Crystal record: La2NiTiO6 (P4/mmm)

The starting structure is that of LaFeO3 (Pm-3m), with Fe replaced by equal parts of Ni and Ti in one ordered arrangement.

Structure relaxed by PBEsol in the program VASP. Relaxed separately: the machine-learned potential CHGNet 0.3.0.

Computing times, on virtual CPUs of a shared server
Method | k-points | One run
PBEsol (VASP) | 8×8×4 | 2.9 min on 6 CPUs
CHGNet 0.3.0 | n/a | under 1 s on 1 CPU
One run is the wall time to compute the 10-atom cell from scratch, at fixed geometry with those k-points, plus any analysis of its bands, orbitals and charges, which differs between methods.

A machine-learned potential finds that this structure, once disturbed, distorts and gains at least 77 meV per atom. PBEsol often misses the gap of magnetic compounds like this one. The density of states is a broadened average over interpolated bands, and can be 20% or more from the value at the Fermi level itself. The spins were started parallel, and another order may lie lower.

The crystal is tetragonal (P4/mmm). Its primitive cell in fractional coordinates:
a, b, c = 3.873, 3.873, 7.67 Å; α, β, γ = 90°, 90°, 90°
O 0.5 0 0
O 0 0.5 0
O 0.5 0.5 0.7513
O 0.5 0 0.5
O 0 0.5 0.5
O 0.5 0.5 0.2487
Ti 0.5 0.5 0
Ni 0.5 0.5 0.5
La 0 0 0.7286
La 0 0 0.2714

At 0 K, CHGNet 0.3.0 finds it unstable, with imaginary vibration at the zone centre (down to 27i cm⁻¹).

Formation energy (eV/atom): PBEsol gives −2.898
Spin moment per atom (μB): PBEsol gives 0.03
Volume per atom (Å³): PBEsol gives 11.51, CHGNet 0.3.0 gives 12.21
Bulk modulus (GPa): CHGNet 0.3.0 gives 164
Density of states at E_F (states/eV per atom): PBEsol gives 0.19

It has no band gap in PBEsol, and the states at the Fermi level are mainly Ni d and Ti d. With 11×11×5 k-points in place of 8×8×4, PBEsol gives a spin moment per atom of 0.00 μB.

A sample of this composition has been made, with a cell that fits Pnma (Souza et al., 2021).